Relaxed structures: Mn8Cr

In Mn8Cr, every Mn atom was replaced by Nb or Ta. Each began in the structure of Mn8Cr, and the atoms and the lattice relaxed within its symmetry.

Mn8Cr (I4/mmm), spin-polarized, unstable to distortion according to a learned potential, relaxed in LDA (doubtful):
{"group": "I4/mmm", "cell": {"a": 8.198, "c": 2.735}, "sites": [["Cr", "2a", 0, 0, 0], ["Mn", "8h", 0.1652, 0.1652, 0.5], ["Mn", "8i", 0, 0.3354, 0]]}

Nb8Cr (I4/mmm), relaxed in LDA:
{"group": "I4/mmm", "cell": {"a": 9.615, "c": 3.202}, "sites": [["Cr", "2a", 0, 0, 0], ["Nb", "8h", 0.1598, 0.1598, 0.5], ["Nb", "8i", 0, 0.3308, 0]]}

Nb8Cr (I4/mmm), relaxed in HSE06:
{"group": "I4/mmm", "cell": {"a": 9.769, "c": 3.23}, "sites": [["Cr", "2a", 0, 0, 0], ["Nb", "8h", 0.1572, 0.1572, 0.5], ["Nb", "8i", 0, 0.3325, 0]]}

Ta8Cr (I4/mmm), relaxed in LDA:
{"group": "I4/mmm", "cell": {"a": 9.642, "c": 3.202}, "sites": [["Cr", "2a", 0, 0, 0], ["Ta", "8h", 0.1595, 0.1595, 0.5], ["Ta", "8i", 0, 0.3324, 0]]}

Ta8Cr (I4/mmm), relaxed in HSE06:
{"group": "I4/mmm", "cell": {"a": 9.835, "c": 3.238}, "sites": [["Cr", "2a", 0, 0, 0], ["Ta", "8h", 0.1577, 0.1577, 0.5], ["Ta", "8i", 0, 0.3346, 0]]}
